YAgS2 (P-3m1)

This crystal was derived from YAgSe2 (P-3m1) by replacing Se by S.

How was it computed?
Structure relaxed by r2SCAN in our DFT code. Relaxed separately: the hybrid HSE06 (our DFT code) and PBEsol (our DFT code).

Computing times, on virtual CPUs of a shared AMD EPYC server
Method | k-points | One run
r2SCAN (our DFT code) | 9×9×5 | 29 s on 1 CPU
PBEsol (our DFT code) | 9×9×5 | 25 s on 1 CPU
DD-r2SCANH (our DFT code) | 5×5×3 | 33 s on 1 CPU
HSE06 (our DFT code) | 5×5×3 | 31 s on 1 CPU
RPA@r2SCAN (VASP) | n/a | not given
One run is the wall time to compute the 4-atom cell from scratch, at fixed geometry with those k-points, plus any analysis of its bands, orbitals and charges, which differs between methods. One run of DD-r2SCANH (our DFT code) leaves out the run for its permittivity. Semilocal runs correct the energies, forces and stresses of HSE06 (our DFT code) for a coarse k-mesh, and a single run's time leaves them out. The RPA's time for a cell covers about twenty starts of its program, on the primitive cell and several k-meshes, which count as one run.

A machine-learned potential finds that this structure, once disturbed, distorts and gains at least 36 meV per atom. The formation energy's elemental references include the S8 molecule. The HSE06 k-mesh is coarse, which can put its gap about 0.05 eV off.

Where are the atoms?
The crystal is trigonal (P-3m1). Its primitive cell in POSCAR format:
YAgS2
1.0
3.9133 0 0
-1.9567 3.3891 0
0 0 6.506
S Y Ag
2 1 1
Direct
0.3333 0.6667 0.2602
0.6667 0.3333 0.7398
0 0 0.5
0 0 0

What is known of its stability?
At 0 K, r2SCAN finds a vibration that is very soft or unstable, though PBEsol finds no imaginary vibration at the zone centre. The RPA's numerical error is about 5 meV per atom in a crystal with a clear gap and 15 in one without, or at times three times that, so it doesn't resolve smaller differences. In RPA@r2SCAN (VASP), at the r2SCAN geometry, this crystal's formation energy from the elements is −1.589 eV/atom.

What does the calculation predict?
Property | r2SCAN | HSE06 | PBEsol
Band gap (eV) | 1.80 | 2.44 | 1.07
Formation energy (eV/atom) | −1.550 | −1.504 | −1.341
Volume per atom (Å³) | 21.57 | 21.72 | 20.46
Bulk modulus (GPa) | n/a | n/a | 75
Harmonic-mean electron mass (m_e) | 0.610 | 0.631 | 0.413
Harmonic-mean hole mass (m_e) | 0.44 | 0.42 | 0.37

In r2SCAN the gap is indirect; the valence edge is mainly S p and Ag d; the conduction edge is mainly Y d.